Trigonal NaLiN2O6 from first principles

This crystal was built from NaNO3 (R-3c) by replacing 50% of the Na by Li in an ordered pattern.

The geometry is from PBE (VASP, 520 eV cutoff) under symmetry constraints. Single-point runs followed with the hybrid HSE06@PBE (GPAW) and mBJ (VASP). Values from the machine-learned potential MACE-MPA-0+D3(BJ) follow a separate relaxation.

Computing times, on virtual CPUs of a shared server
Method | k-points | One run
PBE (VASP) | 6×6×6 | not given
mBJ (VASP) | 6×6×6 | not given
HSE06@PBE (GPAW) | 3×3×3 | 1.7 min on 2 CPUs
MACE-MPA-0+D3(BJ) | n/a | under 1 s on 1 CPU
One run is the wall time to compute the 10-atom cell from scratch, at fixed geometry with those k-points, plus any analysis of its bands, orbitals and charges, which differs between methods.

Property | Method and value
Band gap (eV) | PBE gives 2.97, HSE06@PBE gives 5.11, mBJ gives 5.08
Formation energy (eV/atom) | PBE gives −0.973, MACE-MPA-0+D3(BJ) gives −1.193
Volume per atom (Å³) | PBE gives 11.44, MACE-MPA-0+D3(BJ) gives 11.20
Mean static permittivity | PBE gives 6.8
Bulk modulus (GPa) | PBE gives 32, MACE-MPA-0+D3(BJ) gives 39
Harmonic-mean electron mass (m_e) | PBE gives 2.928
Mean electronic permittivity | PBE gives 2.40

In PBE the gap is indirect; the valence edge is mainly O p; the conduction edge is mainly N p and O p.

At 0 K, PBE finds no imaginary vibration at the zone centre.

The crystal is trigonal (R-3). Its primitive cell in POSCAR format:
NaLiN2O6
1.0
-2.4691 1.4255 5.4181
0 -2.851 5.4181
2.4691 1.4255 5.4181
N O Li Na
2 6 1 1
Direct
0.7564 0.7564 0.7564
0.2436 0.2436 0.2436
0.725 0.5161 0.0267
0.0267 0.725 0.5161
0.4839 0.9734 0.275
0.275 0.4839 0.9734
0.9734 0.275 0.4839
0.5161 0.0267 0.725
0.5 0.5 0.5
0 0 0

Na has 6 O at 2.45 Å; Li has 6 O at 2.17 Å; N has 3 O at 1.27 Å.